Relaxed structures: HfZrTiN3

In HfZrTiN3, every Zr atom was replaced by V, Nb or Mo. Each began in the structure of HfZrTiN3, and the atoms and the lattice relaxed within its symmetry.

HfMoTiN3 (P3m1), unstable to distortion according to a learned potential, relaxed in PBEsol (VASP):
{"group": "P3m1", "cell": {"a": 3.068, "c": 7.488}, "sites": [["Hf", "1a", 0, 0, 0.0017], ["Mo", "1c", "2/3", "1/3", 0.66], ["N", "1a", 0, 0, 0.4923], ["N", "1b", "1/3", "2/3", 0.8297], ["N", "1c", "2/3", "1/3", 0.1766], ["Ti", "1b", "1/3", "2/3", 0.3398]]}
